Monoclinic AuAgInSn from first principles

AuAgInSn was modelled from AuCuSn2 (Pmma; itself made from SnCu by substitution) by replacing Cu by Ag, then making a 2 + 2 superlattice of Sn and In (100) planes ({0001} on the underlying hexagonal axes).

Method
VASP relaxed the cell in PBEsol, with PBE PAW potentials (Ag, In_d, Sn_d, Au), a 450 eV cutoff, Gaussian smearing of 0.1 eV. A copy was also relaxed with the machine-learned potential MACE-MPA-0.

Computing times, on virtual CPUs of a shared server
Method | k-points | One run
PBEsol (VASP) | 7×4×3 | 3.3 min on 6 CPUs
LAK (VASP) | 7×4×3 | 6.7 min on 12 CPUs
MACE-MPA-0 | n/a | under 1 s on 1 CPU
One run is the wall time to compute the 16-atom cell from scratch, at fixed geometry with those k-points, plus any analysis of its bands, orbitals and charges, which differs between methods.

The density of states is a broadened average over interpolated bands, and can be 20% or more from the value at the Fermi level itself.

Structure
Monoclinic, P2/m (No. 10), with a = 7.253 Å, b = 4.367 Å, c = 11.176 Å, β = 90.2°
Ag 1e (1/2, 1/2, 0), 1h (1/2, 1/2, 1/2), 2n (0.501, 1/2, 0.2504)
In 2m (0.342, 0, 0.3767), 2n (0.159, 1/2, 0.6222)
Sn 2m (0.660, 0, 0.1259), 2n (0.157, 1/2, 0.1273)
Au 1a (0, 0, 0), 1c (0, 0, 1/2), 2m (0.002, 0, 0.7479)

Stability
At 0 K, MACE-MPA-0 finds no imaginary vibration in a supercell of 32 atoms.

Properties
Formation energy (eV/atom): PBEsol gives −0.116, MACE-MPA-0 gives −0.097
Volume per atom (Å³): PBEsol gives 22.13, MACE-MPA-0 gives 23.73
Bulk modulus (GPa): MACE-MPA-0 gives 46
Density of states within 0.4 eV of E_F (states/eV per atom): PBEsol gives 0.35

It has no band gap in PBEsol.